Relaxed structures: PbSiGe2

Films of PbSiGe2 with (11-20) faces were cut to different thicknesses. Each has the bulk's composition, and bare surfaces. Indices refer to the conventional cell of the ordered crystal (R3m). On the cubic axes of the simpler crystal in which Si and Pb aren't told apart, (11-20) is of the type {110}. The in-plane lattice was held at the bulk's, and all atoms relaxed.

The (11-20) surface of PbSiGe2 (R3m), 6.2 Å film, relaxed in PBEsol (GPAW):
12
Lattice="7.332 0.0019 0 -2.3702 6.8174 0 0 0 17.1662" pbc="T T F"
Ge -1.128 6.398 6.024
Ge 3.674 2.277 6.365
Pb -1.273 3.739 6.797
Si 3.248 0.052 7.314
Ge 0.522 2.596 8.583
Si 2.966 2.977 8.583
Ge 2.441 5.487 8.583
Pb -2.29 6.626 8.583
Si 3.248 0.052 9.852
Pb -1.273 3.739 10.369
Ge 3.674 2.277 10.801
Ge -1.128 6.398 11.142
